Relaxed structures: VPtAl2

In VPtAl2, one Pt atom in 8 was replaced by Fe or Au. All runs used one cell of 32 atoms, in which the atoms and the lattice relaxed.

VPtAl2 (P4/mmm), relaxed in PBEsol (VASP):
{"group": "P4/mmm", "cell": {"a": 3.982, "c": 3.543}, "sites": [["Al", "2e", 0, 0.5, 0.5], ["Pt", "1c", 0.5, 0.5, 0], ["V", "1a", 0, 0, 0]]}

VPtAl2 (P4/mmm), relaxed in SOGGA (VASP):
{"group": "P4/mmm", "cell": {"a": 3.974, "c": 3.537}, "sites": [["Al", "2e", 0, 0.5, 0.5], ["Pt", "1c", 0.5, 0.5, 0], ["V", "1a", 0, 0, 0]]}

Au substituting for Pt in VPtAl2 (P4/mmm), 1 in 8, relaxed in r2SCAN (VASP):
{"group": "I4/mmm", "cell": {"a": 7.979, "c": 14.314}, "sites": [["Al", "16n", 0, 0.2489, 0.1246], ["Al", "16n", 0, 0.254, 0.373], ["Au", "2b", 0, 0, 0.5], ["Pt", "2a", 0, 0, 0], ["Pt", "4c", 0, 0.5, 0], ["Pt", "4d", 0, 0.5, 0.25], ["Pt", "4e", 0, 0, 0.25], ["V", "8f", 0.25, 0.25, 0.25], ["V", "8h", 0.2491, 0.2491, 0.5]]}

Au substituting for Pt in VPtAl2 (P4/mmm), 1 in 8, relaxed in PBEsol (VASP):
{"group": "I4/mmm", "cell": {"a": 7.976, "c": 14.215}, "sites": [["Al", "16n", 0, 0.2491, 0.3755], ["Al", "16n", 0, 0.2538, 0.127], ["Au", "2a", 0, 0, 0], ["Pt", "2b", 0, 0, 0.5], ["Pt", "4c", 0, 0.5, 0], ["Pt", "4d", 0, 0.5, 0.25], ["Pt", "4e", 0, 0, 0.2502], ["V", "8f", 0.25, 0.25, 0.25], ["V", "8h", 0.2488, 0.2488, 0]]}

Au substituting for Pt in VPtAl2 (P4/mmm), 1 in 8, relaxed in SOGGA (VASP):
{"group": "I4/mmm", "cell": {"a": 7.958, "c": 14.193}, "sites": [["Al", "16n", 0, 0.2491, 0.1246], ["Al", "16n", 0, 0.2537, 0.373], ["Au", "2b", 0, 0, 0.5], ["Pt", "2a", 0, 0, 0], ["Pt", "4c", 0, 0.5, 0], ["Pt", "4d", 0, 0.5, 0.25], ["Pt", "4e", 0, 0, 0.2498], ["V", "8f", 0.25, 0.25, 0.25], ["V", "8h", 0.2489, 0.2489, 0.5]]}
